Crystal record: Li2Sb2SeS3 (Pm)

This crystal was built from LiSbS2 (P-1; itself made from LiAsSe2 by substitution) by replacing 25% of the S by Se in an ordered pattern.

Method
The geometry is from PBE (our DFT code, 420 eV cutoff) under symmetry constraints. Single-point runs followed with the hybrid HSE06 (VASP). Values from the machine-learned potential PET-OMat-S and r2SCAN (our DFT code) follow a separate relaxation.

Computing times, on virtual CPUs of a shared Intel Xeon (Granite Rapids) server
Method | k-points | One run
PBE (our DFT code) | 4×4×4 | 62 s on 1 CPU
r2SCAN (our DFT code) | 4×4×4 | 60 s on 1 CPU
HSE06 (VASP) | 3×3×2 | not given
PET-OMat-S | n/a | under 1 s on 1 CPU
One run is the wall time to compute the 8-atom cell from scratch, at fixed geometry with those k-points, plus any analysis of its bands, orbitals and charges, which differs between methods.

The formation energy's elemental references include the S8 molecule.

Structure
{"space_group": "Pm (No. 6)", "abc_angstrom": [5.698, 5.614, 5.717], "angles": [90, 92.06, 90], "sites": [["Li", "1a", 0.274, 0, 0.0008], ["Li", "1b", 0.7475, 0.5, 0.0006], ["Se", "1a", 0.2377, 0, 0.497], ["S", "1b", 0.7733, 0.5, 0.4992], ["S", "1a", 0.7373, 0, 0.01], ["S", "1b", 0.2454, 0.5, 0.9916], ["Sb", "1a", 0.7654, 0, 0.428], ["Sb", "1b", 0.2195, 0.5, 0.5728]]}

Sb has 3 S at 2.39 to 3.20 and 2 Se at 2.71 to 3.05 Å.

Properties
Band gap (eV): HSE06 gives 0.30
Formation energy (eV/atom): PBE gives −0.643, PET-OMat-S gives −0.645, r2SCAN gives −0.744
Volume per atom (Å³): PBE gives 22.85, PET-OMat-S gives 22.62, r2SCAN gives 22.80

Stability
At 0 K, PBE finds it unstable, with imaginary vibration at the zone centre (down to 90i cm⁻¹).